SbAsTe3 (C2/m)

This crystal was derived from As2Te3 (R-3m) by replacing 50% of the As by P in an ordered pattern, then replacing P by Sb.

r2SCAN+D3(BJ): meta-GGA DFT (our DFT code), gave the structure
HSE06+D3(BJ): hybrid DFT (our DFT code), relaxed for itself
rVV10: plane-wave DFT (our DFT code), relaxed for itself

Computing times, on virtual CPUs of a shared Intel Xeon server
Method | k-points | One run
r2SCAN+D3(BJ) (our DFT code) | 6×4×6 | 2.2 min on 1 CPU
r2SCAN+D3(BJ) (VASP) | 6×4×6 | not given
rVV10 (our DFT code) | 6×4×6 | 3.7 min on 1 CPU
r2SCAN+D4+SOC (our DFT code) | 6×4×6 | 2.2 min on 4 CPUs
B3PW91 (VASP) | 3×2×3 | not given
HSE06+D3(BJ) (our DFT code) | 4×3×4 | 2 min on 2 CPUs
One run is the wall time to compute the 10-atom cell from scratch, at fixed geometry with those k-points, plus any analysis of its bands, orbitals and charges, which differs between methods. Semilocal runs correct the energies, forces and stresses of HSE06+D3(BJ) (our DFT code) for a coarse k-mesh, and a single run's time leaves them out.

Spin-orbit coupling is left out of the properties listed below, though the crystal holds Sb and Te. HSE06+D3(BJ) (our DFT code): In tests on layered crystals, this functional made a layer's own lattice about 1% too small, and put the layers about 3% too close. The HSE06+D3(BJ) k-mesh is coarse, which can put its gap about 0.05 eV off. A review of the runs doubts the band gap from HSE06+D3(BJ) (our DFT code), as the k-points may have missed a band edge, or a crossing of bands.

The crystal is monoclinic (C2/m). Its primitive cell in fractional coordinates:
a, b, c = 4.163, 7.247, 10.445 Å; α, β, γ = 96.46°, 101.49°, 90°
Sb 0.094 0.6989 0.188
Sb 0.906 0.3011 0.812
As 0.5945 0.1935 0.1889
As 0.4055 0.8065 0.8111
Te 0 0 0
Te 0.5 0.5 0
Te 0.3242 0.0896 0.6483
Te 0.8272 0.6286 0.6544
Te 0.1728 0.3714 0.3456
Te 0.6758 0.9104 0.3517

At 0 K, rVV10 finds it unstable, with imaginary vibration at the zone centre (down to 49i cm⁻¹).

Property | Method and value
Band gap (eV) | r2SCAN+D3(BJ) gives 0.12, HSE06+D3(BJ) gives 0.13, rVV10 gives 0.00
Formation energy (eV/atom) | r2SCAN+D3(BJ) gives −0.041, HSE06+D3(BJ) gives −0.041, rVV10 gives −0.044
Volume per atom (Å³) | r2SCAN+D3(BJ) gives 30.67, HSE06+D3(BJ) gives 28.31, rVV10 gives 32.04
Bulk modulus (GPa) | r2SCAN+D3(BJ) gives 31, rVV10 gives 36

The r2SCAN+D3(BJ) gap is so narrow that the bands may be crossed or inverted. The hybrid B3PW91 in the program VASP disagrees on the band gap, giving 0.62 eV.